Relaxed structures: Sc2I3

The amount of Ti in Sc2I3 was varied, by putting it in place of one Sc atom (4-fold site) in cells of 30, 20 and 10 atoms. In each cell the atoms and the lattice relaxed.

Sc2I3 (C2/m), relaxed in rVV10:
{"group": "C2/m", "cell": {"a": 18.264, "b": 3.886, "c": 10.369, "beta": 110.9}, "sites": [["I", "4i", 0.0798, 0, 0.7461], ["I", "4i", 0.1409, 0.5, 0.4536], ["I", "4i", 0.2016, 0, 0.1362], ["Sc", "4i", 0.0735, 0, 0.2364], ["Sc", "4i", 0.0751, 0.5, 0.968]]}

Ti substituting for Sc (4-fold site) in Sc2I3 (C2/m), 8.33% Ti, spin-polarized, relaxed in r2SCAN+D3(BJ):
30
Lattice="-3.7348 0 9.6667 9.1482 -5.7765 0.0185 9.1482 5.7765 0.0185" pbc="T T T"
Sc 7.669 3.851 0.337
Sc 7.668 -3.842 0.355
Sc 7.668 -0.009 0.355
I 12.263 -1.926 1.332
I 3.148 -0.001 1.322
I 12.296 1.927 1.341
Ti 9.58 -1.926 2.143
Sc 0.467 0.006 2.299
Sc 9.615 1.919 2.318
I 6.8 -1.926 2.438
I 15.923 -0.002 2.479
I 6.774 1.927 2.46
I 10.007 -3.78 4.278
I 10.007 -0.071 4.278
I 10.027 3.851 4.393
I 4.528 -3.85 5.33
I 4.528 -0.001 5.33
I 4.528 3.851 5.339
I 7.788 -1.926 7.266
I -1.355 0.006 7.253
I 7.793 1.92 7.271
Sc 4.953 -1.926 7.405
Sc 14.102 0.006 7.428
Sc 4.953 1.92 7.41
I 2.279 -1.926 8.388
I 11.424 0.003 8.409
I 2.276 1.923 8.39
Sc 6.907 -3.841 9.408
Sc 6.907 -0.01 9.408
Sc 6.902 3.851 9.392

Ti substituting for Sc (4-fold site) in Sc2I3 (C2/m), 8.33% Ti, spin-polarized, relaxed in rVV10:
30
Lattice="-3.7321 0 9.6124 9.1303 -5.8134 0.014 9.1303 5.8134 0.014" pbc="T T T"
Sc 7.642 3.876 0.336
Sc 7.641 -3.866 0.354
Sc 7.641 -0.01 0.354
I 12.271 -1.938 1.347
I 3.183 0 1.332
I 12.313 1.938 1.346
Ti 9.557 -1.938 2.125
Sc 0.466 0.009 2.289
Sc 9.597 1.929 2.303
I 6.765 -1.938 2.467
I 15.862 -0.001 2.498
I 6.732 1.939 2.484
I 10 -3.8 4.291
I 10 -0.075 4.291
I 10.021 3.876 4.403
I 4.503 -3.873 5.255
I 4.503 -0.003 5.255
I 4.5 3.876 5.263
I 7.8 -1.938 7.181
I -1.328 0.007 7.166
I 7.802 1.931 7.18
Sc 4.939 -1.938 7.36
Sc 14.069 0.007 7.374
Sc 4.939 1.931 7.36
I 2.228 -1.938 8.323
I 11.355 0.003 8.332
I 2.225 1.935 8.318
Sc 6.902 -3.865 9.346
Sc 6.902 -0.011 9.346
Sc 6.897 3.876 9.329

Ti substituting for Sc (4-fold site) in Sc2I3 (C2/m), 12.5% Ti, spin-polarized, relaxed in r2SCAN+D3(BJ):
20
Lattice="-0.001 -7.6941 -0.0025 9.1487 -1.9224 0.0149 -3.7377 3.8497 9.6334" pbc="T T T"
Sc 7.664 -3.841 0.34
Sc 7.664 -7.72 0.373
I 3.127 -7.722 1.336
I 3.151 -3.849 1.319
Ti 0.431 0.119 2.098
Sc 0.47 -3.839 2.3
I 6.777 -5.772 2.463
I 6.81 -1.947 2.469
I 0.856 -1.843 4.23
I 0.872 -5.819 4.264
I 4.5 -3.848 5.314
I 4.529 -0.003 5.314
I -1.357 -3.852 7.206
I -1.363 -0.008 7.224
Sc 4.951 -5.765 7.384
Sc 4.949 -1.931 7.39
I 2.272 -1.93 8.368
I 2.27 1.917 8.358
Sc -2.243 1.932 9.339
Sc -2.23 -1.949 9.37

Ti substituting for Sc (4-fold site) in Sc2I3 (C2/m), 12.5% Ti, spin-polarized, relaxed in rVV10:
20
Lattice="-0.0013 -7.7415 0.0001 9.1251 -1.9338 0.0124 -3.7311 3.87 9.5742" pbc="T T T"
Sc 7.632 -3.861 0.345
Sc 7.633 -7.765 0.377
I 3.188 -3.869 1.324
I 3.154 -7.763 1.351
Ti 0.43 0.094 2.086
Sc 0.472 -3.86 2.286
I 6.731 -5.804 2.491
I 6.771 -1.953 2.5
I 0.885 -5.866 4.268
I 0.869 -1.861 4.255
I 4.465 -3.875 5.241
I 4.499 -0.004 5.239
I -1.326 -3.877 7.119
I -1.335 -0.01 7.132
Sc 4.935 -5.802 7.338
Sc 4.931 -1.944 7.341
I 2.219 -1.943 8.298
I 2.217 1.928 8.292
Sc -2.214 -1.962 9.307
Sc -2.227 1.945 9.277

Ti substituting for Sc (4-fold site) in Sc2I3 (C2/m), 25% Ti, spin-polarized, relaxed in r2SCAN+D3(BJ):
10
Lattice="0 -3.809 0 -9.1449 1.9045 -0.0091 3.7432 0 -9.5525" pbc="T T T"
Sc 2.25 -1.904 -9.169
I -2.242 -1.904 -8.21
Ti -4.954 -1.904 -7.481
I 1.429 0 -7.029
I -4.532 0 -5.47
I -0.944 -1.904 -4.284
I -6.773 -1.904 -2.436
Sc -0.468 0 -2.211
I -3.153 0 -1.236
Sc -7.621 0 -0.282

Ti substituting for Sc (4-fold site) in Sc2I3 (C2/m), 25% Ti, spin-polarized, relaxed in rVV10:
10
Lattice="0 -3.8347 0 -9.1237 1.9173 -0.0099 3.7336 0 -9.478" pbc="T T T"
Sc 2.238 -1.917 -9.087
I -2.215 -1.917 -8.143
Ti -4.944 -1.917 -7.397
I 1.397 0 -6.951
I -4.507 0 -5.366
I -0.951 -1.917 -4.301
I -6.727 -1.917 -2.467
Sc -0.464 0 -2.2
I -3.185 0 -1.251
Sc -7.592 0 -0.278
